Relaxed structures: Mn2FeIr2CoGa2

Superlattices of Mn2FeIr2CoGa2 and Mn2FeIr2CoAl2 were built with (001) interfaces. Each has n planes of Ga and then n of Al, and n was varied. Each stands free: its atoms and lattice relaxed, so the two kinds of layer share one in-plane lattice. The two pure crystals are given unstrained, in the same structure.

Mn2FeIr2CoGa2 (P-4m2), spin-polarized, relaxed in r2SCAN (doubtful: the cell's symmetry or starting geometry may have kept it from a lower structure):
{"group": "P-4m2", "cell": {"a": 4.276, "c": 5.797}, "sites": [["Co", "1c", 0.5, 0.5, 0.5], ["Fe", "1a", 0, 0, 0], ["Ga", "2g", 0, 0.5, 0.746], ["Ir", "1b", 0.5, 0.5, 0], ["Ir", "1d", 0, 0, 0.5], ["Mn", "2g", 0, 0.5, 0.2531]]}

Mn2FeIr2CoGa2 (P-4m2), spin-polarized, relaxed in HSE06 (doubtful: the cell's symmetry or starting geometry may have kept it from a lower structure):
{"group": "P-4m2", "cell": {"a": 4.351, "c": 5.834}, "sites": [["Co", "1c", 0.5, 0.5, 0.5], ["Fe", "1a", 0, 0, 0], ["Ga", "2g", 0, 0.5, 0.7449], ["Ir", "1b", 0.5, 0.5, 0], ["Ir", "1d", 0, 0, 0.5], ["Mn", "2g", 0, 0.5, 0.2528]]}

Mn2FeIr2CoGa2 (P-4m2), spin-polarized, relaxed in HISS (doubtful: the cell's symmetry or starting geometry may have kept it from a lower structure):
{"group": "P-4m2", "cell": {"a": 4.362, "c": 5.834}, "sites": [["Co", "1c", 0.5, 0.5, 0.5], ["Fe", "1a", 0, 0, 0], ["Ga", "2g", 0, 0.5, 0.745], ["Ir", "1b", 0.5, 0.5, 0], ["Ir", "1d", 0, 0, 0.5], ["Mn", "2g", 0, 0.5, 0.2525]]}

Mn2FeIr2CoAlGa (Pmm2), 1 + 1 superlattice, spin-polarized, relaxed in PBEsol:
{"group": "Pmm2", "cell": {"a": 4.128, "b": 4.13, "c": 5.824}, "sites": [["Al", "1b", 0, 0.5, 0.7486], ["Co", "1d", 0.5, 0.5, 0.5005], ["Fe", "1a", 0, 0, 0.9998], ["Ga", "1c", 0.5, 0, 0.2509], ["Ir", "1a", 0, 0, 0.503], ["Ir", "1d", 0.5, 0.5, 0.9972], ["Mn", "1b", 0, 0.5, 0.2492], ["Mn", "1c", 0.5, 0, 0.7509]]}

Mn2FeIr2CoAlGa (Pmm2), 1 + 1 superlattice, spin-polarized, relaxed in HSE06 (doubtful: the cells may differ in a second way, such as a distortion that only some of them made, so their differences needn't come from the stated change):
{"group": "Pmm2", "cell": {"a": 4.173, "b": 4.237, "c": 6.193}, "sites": [["Al", "1c", 0.5, 0, 0.2582], ["Co", "1d", 0.5, 0.5, 0.4998], ["Fe", "1a", 0, 0, 0.9995], ["Ga", "1b", 0, 0.5, 0.7379], ["Ir", "1a", 0, 0, 0.4967], ["Ir", "1d", 0.5, 0.5, 0.0038], ["Mn", "1b", 0, 0.5, 0.2614], ["Mn", "1c", 0.5, 0, 0.7428]]}

Mn2FeIr2CoAlGa (Pmm2), 1 + 1 superlattice, spin-polarized, relaxed in HISS (doubtful: the cells may differ in a second way, such as a distortion that only some of them made, so their differences needn't come from the stated change):
{"group": "Pmm2", "cell": {"a": 4.173, "b": 4.252, "c": 6.211}, "sites": [["Al", "1c", 0.5, 0, 0.2565], ["Co", "1d", 0.5, 0.5, 0.5008], ["Fe", "1a", 0, 0, 0.0001], ["Ga", "1b", 0, 0.5, 0.7383], ["Ir", "1a", 0, 0, 0.4967], ["Ir", "1d", 0.5, 0.5, 0.0034], ["Mn", "1b", 0, 0.5, 0.2595], ["Mn", "1c", 0.5, 0, 0.7448]]}

Mn2FeIr2CoAlGa (P-4m2), 2 + 2 superlattice, spin-polarized, relaxed in PBEsol:
{"group": "P-4m2", "cell": {"a": 4.128, "c": 11.651}, "sites": [["Al", "2g", 0, 0.5, 0.375], ["Co", "2f", 0.5, 0.5, 0.2508], ["Fe", "1a", 0, 0, 0], ["Fe", "1d", 0, 0, 0.5], ["Ga", "2g", 0, 0.5, 0.8739], ["Ir", "1b", 0.5, 0.5, 0], ["Ir", "1c", 0.5, 0.5, 0.5], ["Ir", "2e", 0, 0, 0.2521], ["Mn", "2g", 0, 0.5, 0.1248], ["Mn", "2g", 0, 0.5, 0.6243]]}

Mn2FeIr2CoAlGa (P-4m2), 2 + 2 superlattice, spin-polarized, relaxed in HSE06 (doubtful: the cell's symmetry or starting geometry may have kept it from a lower structure):
{"group": "P-4m2", "cell": {"a": 4.326, "c": 11.712}, "sites": [["Al", "2g", 0, 0.5, 0.3729], ["Co", "2f", 0.5, 0.5, 0.2507], ["Fe", "1a", 0, 0, 0], ["Fe", "1d", 0, 0, 0.5], ["Ga", "2g", 0, 0.5, 0.8708], ["Ir", "1b", 0.5, 0.5, 0], ["Ir", "1c", 0.5, 0.5, 0.5], ["Ir", "2e", 0, 0, 0.2521], ["Mn", "2g", 0, 0.5, 0.1273], ["Mn", "2g", 0, 0.5, 0.6259]]}

Mn2FeIr2CoAlGa (P-4m2), 2 + 2 superlattice, spin-polarized, relaxed in HISS (doubtful: the cell's symmetry or starting geometry may have kept it from a lower structure):
{"group": "P-4m2", "cell": {"a": 4.349, "c": 11.683}, "sites": [["Al", "2g", 0, 0.5, 0.3733], ["Co", "2f", 0.5, 0.5, 0.2504], ["Fe", "1a", 0, 0, 0], ["Fe", "1d", 0, 0, 0.5], ["Ga", "2g", 0, 0.5, 0.8711], ["Ir", "1b", 0.5, 0.5, 0], ["Ir", "1c", 0.5, 0.5, 0.5], ["Ir", "2e", 0, 0, 0.2514], ["Mn", "2g", 0, 0.5, 0.1267], ["Mn", "2g", 0, 0.5, 0.6256]]}

Mn2FeIr2CoAl2 (P-4m2), spin-polarized, relaxed in HSE06 (doubtful: the cell's symmetry or starting geometry may have kept it from a lower structure):
{"group": "P-4m2", "cell": {"a": 4.31, "c": 5.862}, "sites": [["Al", "2g", 0, 0.5, 0.7429], ["Co", "1c", 0.5, 0.5, 0.5], ["Fe", "1a", 0, 0, 0], ["Ir", "1b", 0.5, 0.5, 0], ["Ir", "1d", 0, 0, 0.5], ["Mn", "2g", 0, 0.5, 0.2533]]}

Mn2FeIr2CoAl2 (P-4m2), spin-polarized, relaxed in HISS (doubtful: the cell's symmetry or starting geometry may have kept it from a lower structure):
{"group": "P-4m2", "cell": {"a": 4.34, "c": 5.85}, "sites": [["Al", "2g", 0, 0.5, 0.7447], ["Co", "1c", 0.5, 0.5, 0.5], ["Fe", "1a", 0, 0, 0], ["Ir", "1b", 0.5, 0.5, 0], ["Ir", "1d", 0, 0, 0.5], ["Mn", "2g", 0, 0.5, 0.2518]]}
